Relaxed structures: TiPd2

Hydrostatic pressure was applied to TiPd2. The atoms and the lattice relaxed at each pressure.

TiPd2 (I4/mmm), relaxed in AM05 (VASP):
{"group": "I4/mmm", "cell": {"a": 3.223, "c": 8.587}, "sites": [["Pd", "4e", 0, 0, 0.3423], ["Ti", "2a", 0, 0, 0]]}

TiPd2 (I4/mmm), relaxed in OFR2 (VASP):
{"group": "I4/mmm", "cell": {"a": 3.232, "c": 8.607}, "sites": [["Pd", "4e", 0, 0, 0.3424], ["Ti", "2a", 0, 0, 0]]}

TiPd2 (I4/mmm), at 5 GPa, relaxed in r2SCAN (VASP):
{"group": "I4/mmm", "cell": {"a": 3.22, "c": 8.612}, "sites": [["Pd", "4e", 0, 0, 0.3424], ["Ti", "2a", 0, 0, 0]]}

TiPd2 (I4/mmm), at 5 GPa, relaxed in PBEsol (GPAW):
{"group": "I4/mmm", "cell": {"a": 3.203, "c": 8.518}, "sites": [["Pd", "4e", 0, 0, 0.3417], ["Ti", "2a", 0, 0, 0]]}

TiPd2 (I4/mmm), at 5 GPa, relaxed in AM05 (VASP):
{"group": "I4/mmm", "cell": {"a": 3.195, "c": 8.514}, "sites": [["Pd", "4e", 0, 0, 0.3419], ["Ti", "2a", 0, 0, 0]]}

TiPd2 (I4/mmm), at 5 GPa, relaxed in OFR2 (VASP):
{"group": "I4/mmm", "cell": {"a": 3.205, "c": 8.534}, "sites": [["Pd", "4e", 0, 0, 0.342], ["Ti", "2a", 0, 0, 0]]}

TiPd2 (I4/mmm), at 10 GPa, relaxed in r2SCAN (VASP):
{"group": "I4/mmm", "cell": {"a": 3.195, "c": 8.544}, "sites": [["Pd", "4e", 0, 0, 0.342], ["Ti", "2a", 0, 0, 0]]}

TiPd2 (I4/mmm), at 10 GPa, relaxed in PBEsol (GPAW):
{"group": "I4/mmm", "cell": {"a": 3.179, "c": 8.456}, "sites": [["Pd", "4e", 0, 0, 0.3414], ["Ti", "2a", 0, 0, 0]]}

TiPd2 (I4/mmm), at 10 GPa, relaxed in AM05 (VASP):
{"group": "I4/mmm", "cell": {"a": 3.171, "c": 8.452}, "sites": [["Pd", "4e", 0, 0, 0.3416], ["Ti", "2a", 0, 0, 0]]}

TiPd2 (I4/mmm), at 10 GPa, relaxed in OFR2 (VASP):
{"group": "I4/mmm", "cell": {"a": 3.18, "c": 8.471}, "sites": [["Pd", "4e", 0, 0, 0.3416], ["Ti", "2a", 0, 0, 0]]}

TiPd2 (I4/mmm), at 15 GPa, relaxed in r2SCAN (VASP):
{"group": "I4/mmm", "cell": {"a": 3.173, "c": 8.485}, "sites": [["Pd", "4e", 0, 0, 0.3417], ["Ti", "2a", 0, 0, 0]]}

TiPd2 (I4/mmm), at 15 GPa, relaxed in PBEsol (GPAW):
{"group": "I4/mmm", "cell": {"a": 3.157, "c": 8.402}, "sites": [["Pd", "4e", 0, 0, 0.3412], ["Ti", "2a", 0, 0, 0]]}

TiPd2 (I4/mmm), at 15 GPa, relaxed in AM05 (VASP):
{"group": "I4/mmm", "cell": {"a": 3.149, "c": 8.396}, "sites": [["Pd", "4e", 0, 0, 0.3414], ["Ti", "2a", 0, 0, 0]]}

TiPd2 (I4/mmm), at 15 GPa, relaxed in OFR2 (VASP):
{"group": "I4/mmm", "cell": {"a": 3.157, "c": 8.415}, "sites": [["Pd", "4e", 0, 0, 0.3414], ["Ti", "2a", 0, 0, 0]]}

TiPd2 (I4/mmm), at 20 GPa, relaxed in r2SCAN (VASP):
{"group": "I4/mmm", "cell": {"a": 3.152, "c": 8.433}, "sites": [["Pd", "4e", 0, 0, 0.3415], ["Ti", "2a", 0, 0, 0]]}

TiPd2 (I4/mmm), at 20 GPa, relaxed in PBEsol (GPAW):
{"group": "I4/mmm", "cell": {"a": 3.137, "c": 8.352}, "sites": [["Pd", "4e", 0, 0, 0.341], ["Ti", "2a", 0, 0, 0]]}

TiPd2 (I4/mmm), at 20 GPa, relaxed in AM05 (VASP):
{"group": "I4/mmm", "cell": {"a": 3.129, "c": 8.346}, "sites": [["Pd", "4e", 0, 0, 0.3412], ["Ti", "2a", 0, 0, 0]]}

TiPd2 (I4/mmm), at 20 GPa, relaxed in OFR2 (VASP):
{"group": "I4/mmm", "cell": {"a": 3.137, "c": 8.366}, "sites": [["Pd", "4e", 0, 0, 0.3412], ["Ti", "2a", 0, 0, 0]]}
